Relaxed structures: Ag4CuAl5

In Ag4CuAl5, every Ag atom was replaced by Ti, Ru or Rh. Each began in the structure of Ag4CuAl5, and the atoms and the lattice relaxed within its symmetry.

Ag4CuAl5 (P-6m2), relaxed in r2SCAN (our DFT code):
{"group": "P-6m2", "cell": {"a": 2.901, "c": 21.669}, "sites": [["Ag", "2i", "2/3", "1/3", 0.1919], ["Ag", "2i", "2/3", "1/3", 0.3974], ["Al", "1b", 0, 0, 0.5], ["Al", "2g", 0, 0, 0.0889], ["Al", "2g", 0, 0, 0.2948], ["Cu", "1e", "2/3", "1/3", 0]]}

Ag4CuAl5 (P-6m2), relaxed in optB86b-vdW (VASP):
{"group": "P-6m2", "cell": {"a": 2.926, "c": 21.571}, "sites": [["Ag", "2i", "2/3", "1/3", 0.1918], ["Ag", "2i", "2/3", "1/3", 0.3974], ["Al", "1b", 0, 0, 0.5], ["Al", "2g", 0, 0, 0.0891], ["Al", "2g", 0, 0, 0.2948], ["Cu", "1e", "2/3", "1/3", 0]]}

Ag4CuAl5 (P-6m2), relaxed in MS-PBEl (VASP):
{"group": "P-6m2", "cell": {"a": 2.928, "c": 21.399}, "sites": [["Ag", "2i", "2/3", "1/3", 0.1925], ["Ag", "2i", "2/3", "1/3", 0.3976], ["Al", "1b", 0, 0, 0.5], ["Al", "2g", 0, 0, 0.0894], ["Al", "2g", 0, 0, 0.2952], ["Cu", "1e", "2/3", "1/3", 0]]}

Ag4CuAl5 (P-6m2), relaxed in r2SCAN+SOC (our DFT code):
{"group": "P-6m2", "cell": {"a": 2.902, "c": 21.664}, "sites": [["Ag", "2i", "2/3", "1/3", 0.192], ["Ag", "2i", "2/3", "1/3", 0.3974], ["Al", "1b", 0, 0, 0.5], ["Al", "2g", 0, 0, 0.0889], ["Al", "2g", 0, 0, 0.2948], ["Cu", "1e", "2/3", "1/3", 0]]}

Ag4CuAl5 (P-6m2), relaxed in HSE06 (our DFT code):
{"group": "P-6m2", "cell": {"a": 2.923, "c": 21.803}, "sites": [["Ag", "2i", "2/3", "1/3", 0.1923], ["Ag", "2i", "2/3", "1/3", 0.3976], ["Al", "1b", 0, 0, 0.5], ["Al", "2g", 0, 0, 0.0897], ["Al", "2g", 0, 0, 0.295], ["Cu", "1e", "2/3", "1/3", 0]]}

Ag4CuAl5 (P-6m2), relaxed in vdW-DF-C09 (SIESTA):
{"group": "P-6m2", "cell": {"a": 2.908, "c": 21.713}, "sites": [["Ag", "2i", "2/3", "1/3", 0.1921], ["Ag", "2i", "2/3", "1/3", 0.3975], ["Al", "1b", 0, 0, 0.5], ["Al", "2g", 0, 0, 0.0894], ["Al", "2g", 0, 0, 0.2949], ["Cu", "1e", "2/3", "1/3", 0]]}

Ti4CuAl5 (P-6m2), relaxed in PBEsol (our DFT code):
{"group": "P-6m2", "cell": {"a": 2.835, "c": 22.431}, "sites": [["Al", "1b", 0, 0, 0.5], ["Al", "2g", 0, 0, 0.0884], ["Al", "2g", 0, 0, 0.2933], ["Cu", "1e", "2/3", "1/3", 0], ["Ti", "2i", "2/3", "1/3", 0.1903], ["Ti", "2i", "2/3", "1/3", 0.3966]]}

Ti4CuAl5 (P-6m2), relaxed in MS-PBEl (VASP):
{"group": "P-6m2", "cell": {"a": 2.874, "c": 22.526}, "sites": [["Al", "1b", 0, 0, 0.5], ["Al", "2g", 0, 0, 0.0876], ["Al", "2g", 0, 0, 0.2931], ["Cu", "1e", "2/3", "1/3", 0], ["Ti", "2i", "2/3", "1/3", 0.1901], ["Ti", "2i", "2/3", "1/3", 0.3965]]}

Ti4CuAl5 (P-6m2), relaxed in r2SCAN+SOC (our DFT code):
{"group": "P-6m2", "cell": {"a": 2.851, "c": 22.522}, "sites": [["Al", "1b", 0, 0, 0.5], ["Al", "2g", 0, 0, 0.0881], ["Al", "2g", 0, 0, 0.2933], ["Cu", "1e", "2/3", "1/3", 0], ["Ti", "2i", "2/3", "1/3", 0.1902], ["Ti", "2i", "2/3", "1/3", 0.3966]]}

Ti4CuAl5 (P-6m2), relaxed in HSE06 (our DFT code):
{"group": "P-6m2", "cell": {"a": 2.863, "c": 22.435}, "sites": [["Al", "1b", 0, 0, 0.5], ["Al", "2g", 0, 0, 0.0894], ["Al", "2g", 0, 0, 0.2939], ["Cu", "1e", "2/3", "1/3", 0], ["Ti", "2i", "2/3", "1/3", 0.1912], ["Ti", "2i", "2/3", "1/3", 0.3968]]}

Ru4CuAl5 (P-6m2), relaxed in r2SCAN (our DFT code):
{"group": "P-6m2", "cell": {"a": 2.863, "c": 19.447}, "sites": [["Al", "1b", 0, 0, 0.5], ["Al", "2g", 0, 0, 0.1024], ["Al", "2g", 0, 0, 0.3006], ["Cu", "1e", "2/3", "1/3", 0], ["Ru", "2i", "2/3", "1/3", 0.2007], ["Ru", "2i", "2/3", "1/3", 0.4002]]}

Ru4CuAl5 (P-6m2), relaxed in MS-PBEl (VASP):
{"group": "P-6m2", "cell": {"a": 2.866, "c": 19.511}, "sites": [["Al", "1b", 0, 0, 0.5], ["Al", "2g", 0, 0, 0.1022], ["Al", "2g", 0, 0, 0.3005], ["Cu", "1e", "2/3", "1/3", 0], ["Ru", "2i", "2/3", "1/3", 0.2005], ["Ru", "2i", "2/3", "1/3", 0.4002]]}

Ru4CuAl5 (P-6m2), relaxed in r2SCAN+SOC (our DFT code):
{"group": "P-6m2", "cell": {"a": 2.862, "c": 19.474}, "sites": [["Al", "1b", 0, 0, 0.5], ["Al", "2g", 0, 0, 0.1024], ["Al", "2g", 0, 0, 0.3006], ["Cu", "1e", "2/3", "1/3", 0], ["Ru", "2i", "2/3", "1/3", 0.2007], ["Ru", "2i", "2/3", "1/3", 0.4002]]}

Ru4CuAl5 (P-6m2), relaxed in HSE06 (our DFT code):
{"group": "P-6m2", "cell": {"a": 2.856, "c": 19.436}, "sites": [["Al", "1b", 0, 0, 0.5], ["Al", "2g", 0, 0, 0.1044], ["Al", "2g", 0, 0, 0.3021], ["Cu", "1e", "2/3", "1/3", 0], ["Ru", "2i", "2/3", "1/3", 0.2023], ["Ru", "2i", "2/3", "1/3", 0.4009]]}

Rh4CuAl5 (P-6m2), relaxed in PBEsol (our DFT code):
{"group": "P-6m2", "cell": {"a": 2.873, "c": 19.292}, "sites": [["Al", "1b", 0, 0, 0.5], ["Al", "2g", 0, 0, 0.1017], ["Al", "2g", 0, 0, 0.3006], ["Cu", "1e", "2/3", "1/3", 0], ["Rh", "2i", "2/3", "1/3", 0.2007], ["Rh", "2i", "2/3", "1/3", 0.4002]]}

Rh4CuAl5 (P-6m2), relaxed in optB86b-vdW (VASP):
{"group": "P-6m2", "cell": {"a": 2.906, "c": 19.222}, "sites": [["Al", "1b", 0, 0, 0.5], ["Al", "2g", 0, 0, 0.1021], ["Al", "2g", 0, 0, 0.3007], ["Cu", "1e", "2/3", "1/3", 0], ["Rh", "2i", "2/3", "1/3", 0.201], ["Rh", "2i", "2/3", "1/3", 0.4004]]}

Rh4CuAl5 (P-6m2), relaxed in MS-PBEl (VASP):
{"group": "P-6m2", "cell": {"a": 2.886, "c": 19.365}, "sites": [["Al", "1b", 0, 0, 0.5], ["Al", "2g", 0, 0, 0.1018], ["Al", "2g", 0, 0, 0.3006], ["Cu", "1e", "2/3", "1/3", 0], ["Rh", "2i", "2/3", "1/3", 0.2007], ["Rh", "2i", "2/3", "1/3", 0.4003]]}

Rh4CuAl5 (P-6m2), relaxed in r2SCAN+SOC (our DFT code):
{"group": "P-6m2", "cell": {"a": 2.881, "c": 19.336}, "sites": [["Al", "1b", 0, 0, 0.5], ["Al", "2g", 0, 0, 0.1021], ["Al", "2g", 0, 0, 0.3007], ["Cu", "1e", "2/3", "1/3", 0], ["Rh", "2i", "2/3", "1/3", 0.2009], ["Rh", "2i", "2/3", "1/3", 0.4003]]}

Rh4CuAl5 (P-6m2), relaxed in HSE06 (our DFT code):
{"group": "P-6m2", "cell": {"a": 2.927, "c": 18.868}, "sites": [["Al", "1b", 0, 0, 0.5], ["Al", "2g", 0, 0, 0.1057], ["Al", "2g", 0, 0, 0.3018], ["Cu", "1e", "2/3", "1/3", 0], ["Rh", "2i", "2/3", "1/3", 0.2034], ["Rh", "2i", "2/3", "1/3", 0.4013]]}

Rh4CuAl5 (P-6m2), relaxed in vdW-DF-C09 (SIESTA):
{"group": "P-6m2", "cell": {"a": 2.877, "c": 19.535}, "sites": [["Al", "1b", 0, 0, 0.5], ["Al", "2g", 0, 0, 0.1016], ["Al", "2g", 0, 0, 0.3006], ["Cu", "1e", "2/3", "1/3", 0], ["Rh", "2i", "2/3", "1/3", 0.2008], ["Rh", "2i", "2/3", "1/3", 0.4003]]}

Rh4CuAl5 (P-6m2), held on the lattice of Ag4CuAl5, relaxed in r2SCAN (our DFT code):
{"group": "P-6m2", "cell": {"a": 2.901, "c": 21.669}, "sites": [["Al", "1b", 0, 0, 0.5], ["Al", "2g", 0, 0, 0.1168], ["Al", "2g", 0, 0, 0.3074], ["Cu", "1e", "2/3", "1/3", 0], ["Rh", "2i", "2/3", "1/3", 0.2113], ["Rh", "2i", "2/3", "1/3", 0.4041]]}

Rh4CuAl5 (P-6m2), held on the lattice of Ag4CuAl5, relaxed in PBEsol (our DFT code):
{"group": "P-6m2", "cell": {"a": 2.902, "c": 21.427}, "sites": [["Al", "1b", 0, 0, 0.5], ["Al", "2g", 0, 0, 0.1148], ["Al", "2g", 0, 0, 0.3065], ["Cu", "1e", "2/3", "1/3", 0], ["Rh", "2i", "2/3", "1/3", 0.2098], ["Rh", "2i", "2/3", "1/3", 0.4036]]}

Rh4CuAl5 (P-6m2), held on the lattice of Ag4CuAl5, relaxed in MS-PBEl (VASP):
{"group": "P-6m2", "cell": {"a": 2.928, "c": 21.399}, "sites": [["Al", "1b", 0, 0, 0.5], ["Al", "2g", 0, 0, 0.1149], ["Al", "2g", 0, 0, 0.3065], ["Cu", "1e", "2/3", "1/3", 0], ["Rh", "2i", "2/3", "1/3", 0.2098], ["Rh", "2i", "2/3", "1/3", 0.4036]]}

Rh4CuAl5 (P-6m2), held on the lattice of Ag4CuAl5, relaxed in r2SCAN+SOC (our DFT code):
{"group": "P-6m2", "cell": {"a": 2.902, "c": 21.665}, "sites": [["Al", "1b", 0, 0, 0.5], ["Al", "2g", 0, 0, 0.1163], ["Al", "2g", 0, 0, 0.3071], ["Cu", "1e", "2/3", "1/3", 0], ["Rh", "2i", "2/3", "1/3", 0.2109], ["Rh", "2i", "2/3", "1/3", 0.404]]}

Rh4CuAl5 (P-6m2), held on the lattice of Ag4CuAl5, relaxed in HSE06 (our DFT code):
{"group": "P-6m2", "cell": {"a": 2.923, "c": 21.803}, "sites": [["Al", "1b", 0, 0, 0.5], ["Al", "2g", 0, 0, 0.1409], ["Al", "2g", 0, 0, 0.3183], ["Cu", "1e", "2/3", "1/3", 0], ["Rh", "2i", "2/3", "1/3", 0.2288], ["Rh", "2i", "2/3", "1/3", 0.41]]}
